Hexagonal Ti4CuAlN2 from first principles

This crystal was modelled from Ti4CuGaN2 (P-6m2) by replacing Ga by Al.

The geometry is from r2SCAN (our DFT code, 500 eV cutoff) under symmetry constraints. Values from PBEsol (our DFT code) follow a separate relaxation.

Computing times, on virtual CPUs of a shared AMD EPYC server
Method | k-points | One run
r2SCAN (our DFT code) | 14×14×3 | 47 s on 1 CPU
PBEsol (our DFT code) | 14×14×3 | 23 s on 1 CPU
PBEsol+DMFT (w2dynamics) | 18×18×4 | not given
One run is the wall time to compute the 8-atom cell from scratch, at fixed geometry with those k-points, plus any analysis of its bands, orbitals and charges, which differs between methods. DMFT's k-points and times are for primitive cells, which can have fewer atoms, and one run covers its bands and all the iterations of its loop.

The resistivity is only the part that phonons cause in a perfect, ordered crystal, by the Boltzmann equation with harmonic phonons and no thermal expansion. In tests, half of 74 compounds measured 1.1 to 2 times r2SCAN's value, or 1.2 to 2.1 times PBEsol's, in part from their defects. A quarter measured more, carbides often several times as much, and a few about a third less than was computed. The mean over directions is the inverse of the mean conductivity, and is near a polycrystal's value. The density of states is a broadened average over interpolated bands, and can be 20% or more from the value at the Fermi level itself.

The crystal is hexagonal (P-6m2). Its primitive cell in fractional coordinates:
a, b, c = 2.973, 2.973, 13.291 Å; α, β, γ = 90°, 90°, 120°
N 0.6667 0.3333 0.2436
N 0.6667 0.3333 0.7564
Ti 0 0 0.3318
Ti 0 0 0.6682
Ti 0.3333 0.6667 0.1567
Ti 0.3333 0.6667 0.8433
Cu 0 0 0
Al 0.3333 0.6667 0.5

At 0 K, r2SCAN finds no imaginary vibration in a supercell of 400 atoms.

Property | r2SCAN | PBEsol
Formation energy (eV/atom) | −1.150 | −1.146
Volume per atom (Å³) | 12.72 | 12.50
Resistivity from phonons at 300 K (mean over directions), in μΩ cm | 47.4 | 49.8
Bulk modulus (GPa) | n/a | 167
Density of states at E_F (states/eV per atom) | 0.50 | 0.61
Shear modulus (GPa) | n/a | 63

It has no band gap in r2SCAN, and the states at the Fermi level are mainly Ti d. In VASP, PBEsol gives a shear modulus of 56 GPa (while in our DFT code it gives 63 GPa). Dynamical mean-field theory (PBEsol+DMFT in w2dynamics; U = 4.6 eV and J = 0.57 eV on Ti d; a static U of 6 eV on N p) describes the paramagnet at 600 K. Such results depend on U and J, and some true Mott insulators stay metals. The paramagnet is a Fermi liquid. It has a mass enhancement of 1.2 and no large unscreened d moment.